Relaxed structures: MoPt15N32

A second Mo atom was put on Pt sites at different distances from the first, in Mo-doped PtN2. All runs used one cell of 48 atoms, in which the atoms and the lattice relaxed.

MoPt15N32 (R-3), spin-polarized, relaxed in r2SCAN:
{"group": "R-3", "cell": {"a": 13.676, "c": 8.38}, "sites": [["Mo", "3a", 0, 0, 0], ["N", "6c", 0, 0, 0.4157], ["N", "18f", 0.0001, 0.5001, 0.5845], ["N", "18f", 0.0273, 0.6384, 0.1391], ["N", "18f", 0.0278, 0.1406, 0.1405], ["N", "18f", 0.0279, 0.222, 0.4714], ["N", "18f", 0.0561, 0.8599, 0.1959], ["Pt", "9e", 0, 0.5, 0], ["Pt", "18f", 0, 0.7496, 0.9997], ["Pt", "18f", 0.0834, 0.9163, 0.6663]]}

MoPt15N32 (R-3), spin-polarized, relaxed in PBEsol:
{"group": "R-3", "cell": {"a": 13.61, "c": 8.34}, "sites": [["Mo", "3a", 0, 0, 0], ["N", "6c", 0, 0, 0.4154], ["N", "18f", 0.0001, 0.5, 0.5848], ["N", "18f", 0.027, 0.6382, 0.1389], ["N", "18f", 0.0277, 0.1402, 0.1401], ["N", "18f", 0.0281, 0.222, 0.4713], ["N", "18f", 0.0559, 0.8597, 0.196], ["Pt", "9e", 0, 0.5, 0], ["Pt", "18f", 0.0001, 0.7496, 0.9999], ["Pt", "18f", 0.0834, 0.9165, 0.6662]]}

MoPt15N32 (R-3), spin-polarized, relaxed in r2SCAN+D3(BJ):
{"group": "R-3", "cell": {"a": 13.634, "c": 8.354}, "sites": [["Mo", "3a", 0, 0, 0], ["N", "6c", 0, 0, 0.4155], ["N", "18f", 0.0001, 0.5001, 0.5847], ["N", "18f", 0.0271, 0.6383, 0.139], ["N", "18f", 0.0277, 0.1405, 0.1405], ["N", "18f", 0.028, 0.2219, 0.4714], ["N", "18f", 0.056, 0.8597, 0.196], ["Pt", "9e", 0, 0.5, 0], ["Pt", "18f", 0, 0.7496, 0.9997], ["Pt", "18f", 0.0834, 0.9163, 0.6663]]}

MoPt7N16 (P1), close pair, spin-polarized, relaxed in r2SCAN:
48
Lattice="4.8816 4.9102 4.837 -4.7788 4.7783 -4.8083 -4.9018 -4.8813 4.8285" pbc="T T T"
N -4.453 4.364 -2.756
N -7.542 0.459 -0.432
N -4.385 2.796 -0.397
N -2.804 5.204 -0.384
Pt -4.79 -0.031 0.009
Pt -2.372 2.372 0.009
Pt 0.03 4.811 0.012
N -6.76 -0.363 0.401
N -5.203 1.98 0.405
N -0.346 1.974 0.419
N -1.985 4.38 0.417
N -0.413 6.782 0.429
N -4.443 -0.463 2.011
N -2.812 1.972 2.004
N -4.398 4.384 2.04
N 0.462 4.431 2.013
N -2.759 6.833 2.031
Pt -7.268 -0.053 2.419
Pt -2.44 -0.023 2.425
Pt -4.848 2.356 2.41
Pt 0.018 2.427 2.424
Pt -2.361 4.828 2.43
Pt 0.062 7.257 2.441
N -6.87 -2.095 2.831
N -2.041 -2.029 2.82
N -5.266 0.348 2.829
N -1.986 2.76 2.843
N 2.837 2.86 2.833
N -0.344 5.252 2.832
N -0.454 0.426 2.855
N -4.458 -2.053 4.434
N -2.88 0.442 4.444
N -4.536 2.7 4.4
N 0.412 2.855 4.445
N 2.107 5.265 4.441
Pt -2.432 -2.377 4.817
Pt -0.036 0.036 4.843
Pt 2.404 2.445 4.838
Mo -2.578 2.65 4.854
Mo -4.522 4.681 4.92
N -2.048 -0.371 5.242
N 2.92 4.446 5.238
N -0.441 2.059 5.256
N -2.876 -2.817 6.825
N -2.793 1.978 6.848
Pt -2.427 -0.01 7.259
Pt 0.009 2.428 7.263
N -0.431 0.404 7.689

MoPt7N16 (P1), close pair, spin-polarized, relaxed in PBEsol:
48
Lattice="4.8528 4.8877 4.8066 -4.7428 4.7553 -4.7847 -4.8868 -4.8655 4.8188" pbc="T T T"
N -4.427 4.346 -2.728
N -7.499 0.46 -0.439
N -4.357 2.784 -0.388
N -2.787 5.178 -0.388
Pt -4.763 -0.032 0.014
Pt -2.355 2.357 0.011
Pt 0.03 4.785 0.006
N -6.728 -0.368 0.385
N -5.172 1.969 0.41
N -0.337 1.952 0.412
N -1.971 4.355 0.409
N -0.413 6.741 0.423
N -4.423 -0.467 2.007
N -2.796 1.965 1.999
N -4.371 4.359 2.039
N 0.464 4.409 1.998
Pt -7.242 -0.064 2.407
Pt -2.431 -0.022 2.422
Pt -4.823 2.339 2.408
Pt 0.015 2.415 2.412
Pt -2.346 4.805 2.412
Pt 0.062 7.221 2.428
N -6.842 -2.093 2.834
N -2.038 -2.018 2.812
N -5.247 0.341 2.822
N -1.976 2.76 2.83
N 2.821 2.844 2.817
N -0.34 5.227 2.815
N -0.461 0.429 2.851
N -4.441 -2.055 4.421
N -2.875 0.44 4.431
N -4.519 2.672 4.393
N 0.402 2.842 4.423
N 2.102 5.238 4.419
Pt -2.427 -2.368 4.8
Pt -0.045 0.036 4.827
Pt 2.384 2.43 4.811
Mo -2.578 2.626 4.846
Mo -4.48 4.626 4.92
N -2.044 -0.37 5.228
N -0.451 2.052 5.232
N 2.91 4.422 5.214
N -2.874 -2.812 6.797
N -2.791 1.957 6.831
N 1.997 2.046 6.803
Pt -2.421 -0.018 7.238
Pt 0 2.413 7.231
N -0.43 0.402 7.667

MoPt7N16 (P1), close pair, spin-polarized, relaxed in r2SCAN+D3(BJ):
48
Lattice="4.8657 4.8963 4.8209 -4.7615 4.7628 -4.792 -4.8883 -4.8671 4.8146" pbc="T T T"
N -4.437 4.347 -2.744
N -6.796 2.741 -1.98
N -7.517 0.46 -0.432
N -4.369 2.789 -0.396
N -2.796 5.189 -0.384
Pt -4.774 -0.031 0.01
Pt -2.364 2.364 0.009
Pt 0.03 4.796 0.012
N -6.738 -0.361 0.402
N -5.186 1.973 0.406
N -0.345 1.966 0.419
N -1.977 4.365 0.417
N -0.411 6.76 0.43
N -4.429 -0.464 2.005
N -2.804 1.964 1.998
N -4.382 4.369 2.035
N 0.463 4.416 2.005
N -2.75 6.81 2.024
Pt -7.247 -0.055 2.412
Pt -2.433 -0.023 2.418
Pt -4.833 2.348 2.404
Pt 0.017 2.419 2.416
Pt -2.353 4.812 2.423
Pt 0.062 7.234 2.435
N -6.848 -2.088 2.825
N -5.252 0.347 2.822
N -0.455 0.426 2.848
N -1.979 2.752 2.836
N 2.829 2.853 2.825
N -0.343 5.236 2.824
N -4.444 -2.047 4.419
N -2.875 0.442 4.429
N -4.522 2.691 4.388
N 0.41 2.848 4.429
N 2.1 5.251 4.426
Pt -2.426 -2.368 4.803
Pt -0.037 0.037 4.828
Pt 2.396 2.438 4.822
Mo -2.57 2.643 4.841
Mo -4.506 4.666 4.907
N -2.042 -0.369 5.227
N -0.443 2.053 5.24
N 2.914 4.432 5.223
N -2.87 -2.81 6.803
N -2.788 1.969 6.827
Pt -2.421 -0.011 7.238
Pt 0.008 2.421 7.241
N -0.432 0.404 7.668

MoPt7N16 (P-1), far pair, spin-polarized, relaxed in r2SCAN:
{"group": "P-1", "cell": {"a": 4.845, "b": 6.861, "c": 6.866, "alpha": 90.01, "beta": 90.1, "gamma": 90.12}, "sites": [["Mo", "1a", 0, 0, 0], ["N", "2i", 0.0828, 0.6637, 0.7479], ["N", "2i", 0.0833, 0.1689, 0.2524], ["N", "2i", 0.0834, 0.7477, 0.336], ["N", "2i", 0.084, 0.2526, 0.8309], ["N", "2i", 0.4157, 0.5001, 0.0839], ["N", "2i", 0.4158, 0.417, 0.5], ["N", "2i", 0.4164, 0.9998, 0.5838], ["N", "2i", 0.4177, 0.9144, 0], ["Pt", "1b", 0, 0, 0.5], ["Pt", "1c", 0, 0.5, 0], ["Pt", "1g", 0, 0.5, 0.5], ["Pt", "2i", 0.4991, 0.2514, 0.7492], ["Pt", "2i", 0.4991, 0.2512, 0.2509]]}

MoPt7N16 (P-1), far pair, spin-polarized, relaxed in PBEsol:
{"group": "P-1", "cell": {"a": 4.818, "b": 6.828, "c": 6.831, "alpha": 90.01, "beta": 90.04, "gamma": 90.21}, "sites": [["Mo", "1a", 0, 0, 0], ["N", "2i", 0.0828, 0.2522, 0.8317], ["N", "2i", 0.0832, 0.6635, 0.7479], ["N", "2i", 0.0833, 0.1684, 0.2517], ["N", "2i", 0.0842, 0.7478, 0.3364], ["N", "2i", 0.4147, 0.4165, 0.4999], ["N", "2i", 0.4154, 0.5, 0.0847], ["N", "2i", 0.4158, 0.9997, 0.5845], ["N", "2i", 0.4174, 0.9139, 0.0002], ["Pt", "1b", 0, 0, 0.5], ["Pt", "1c", 0, 0.5, 0], ["Pt", "1g", 0, 0.5, 0.5], ["Pt", "2i", 0.4988, 0.2512, 0.749], ["Pt", "2i", 0.4994, 0.2511, 0.2509]]}

MoPt7N16 (P-1), far pair, spin-polarized, relaxed in r2SCAN+D3(BJ):
{"group": "P-1", "cell": {"a": 4.829, "b": 6.839, "c": 6.845, "alpha": 90.01, "beta": 90.1, "gamma": 90.13}, "sites": [["Mo", "1a", 0, 0, 0], ["N", "2i", 0.0831, 0.6634, 0.748], ["N", "2i", 0.0835, 0.1687, 0.2525], ["N", "2i", 0.0838, 0.7478, 0.3363], ["N", "2i", 0.0842, 0.2527, 0.8311], ["N", "2i", 0.4153, 0.5001, 0.0842], ["N", "2i", 0.4156, 0.4167, 0.4999], ["N", "2i", 0.4162, 0.9998, 0.5841], ["N", "2i", 0.4177, 0.9141, 0], ["Pt", "1b", 0, 0, 0.5], ["Pt", "1c", 0, 0.5, 0], ["Pt", "1g", 0, 0.5, 0.5], ["Pt", "2i", 0.4991, 0.2514, 0.7492], ["Pt", "2i", 0.4992, 0.2512, 0.2509]]}
